Relaxed structures: WMo3

In WMo3, a fraction x of the W atoms was replaced by Co. Every composition used one cell of 8 atoms with 2 of these sites, and the atoms and the lattice relaxed.

WMo3 (C2/m), relaxed in r2SCAN:
{"group": "C2/m", "cell": {"a": 5.46, "b": 8.93, "c": 3.155, "beta": 125.23}, "sites": [["Mo", "2b", 0, 0.5, 0], ["Mo", "4h", 0, 0.25, 0.5], ["W", "2a", 0, 0, 0]]}

WMo3 (C2/m), relaxed in r2SCAN+rVV10:
{"group": "C2/m", "cell": {"a": 5.448, "b": 8.91, "c": 3.148, "beta": 125.24}, "sites": [["Mo", "2b", 0, 0.5, 0], ["Mo", "4h", 0, 0.25, 0.5], ["W", "2a", 0, 0, 0]]}

CoWMo6 (C2/m), spin-polarized, not the ground state, relaxed in PBEsol:
{"group": "C2/m", "cell": {"a": 5.359, "b": 8.744, "c": 5.377, "beta": 109.32}, "sites": [["Co", "2a", 0, 0, 0], ["Mo", "2b", 0, 0.5, 0], ["Mo", "2c", 0, 0, 0.5], ["Mo", "8j", 0.247, 0.2468, 0.7527], ["W", "2d", 0, 0.5, 0.5]]}

CoWMo6 (C2/m), spin-polarized, not the ground state, relaxed in r2SCAN+rVV10:
{"group": "C2/m", "cell": {"a": 5.386, "b": 8.81, "c": 5.402, "beta": 109.36}, "sites": [["Co", "2a", 0, 0, 0], ["Mo", "2b", 0, 0.5, 0], ["Mo", "2c", 0, 0, 0.5], ["Mo", "8j", 0.2479, 0.2476, 0.7525], ["W", "2d", 0, 0.5, 0.5]]}

CoWMo6 (C2/m), spin-polarized, not the ground state, relaxed in HSE03:
{"group": "C2/m", "cell": {"a": 5.387, "b": 8.804, "c": 5.409, "beta": 109.38}, "sites": [["Co", "2a", 0, 0, 0], ["Mo", "2b", 0, 0.5, 0], ["Mo", "2c", 0, 0, 0.5], ["Mo", "8j", 0.2479, 0.2473, 0.7524], ["W", "2d", 0, 0.5, 0.5]]}

CoWMo6 (C2/m), spin-polarized, not the ground state, relaxed in HSE06:
{"group": "C2/m", "cell": {"a": 5.385, "b": 8.8, "c": 5.407, "beta": 109.39}, "sites": [["Co", "2a", 0, 0, 0], ["Mo", "2b", 0, 0.5, 0], ["Mo", "2c", 0, 0, 0.5], ["Mo", "8j", 0.2479, 0.2472, 0.7525], ["W", "2d", 0, 0.5, 0.5]]}

CoMo3 (C2/m), spin-polarized, relaxed in r2SCAN:
{"group": "C2/m", "cell": {"a": 5.355, "b": 8.621, "c": 3.14, "beta": 125.87}, "sites": [["Co", "2a", 0, 0, 0], ["Mo", "2b", 0, 0.5, 0], ["Mo", "4h", 0, 0.2544, 0.5]]}

CoMo3 (C2/m), spin-polarized, relaxed in PBEsol:
{"group": "C2/m", "cell": {"a": 5.322, "b": 8.409, "c": 3.154, "beta": 126.33}, "sites": [["Co", "2a", 0, 0, 0], ["Mo", "2b", 0, 0.5, 0], ["Mo", "4h", 0, 0.256, 0.5]]}
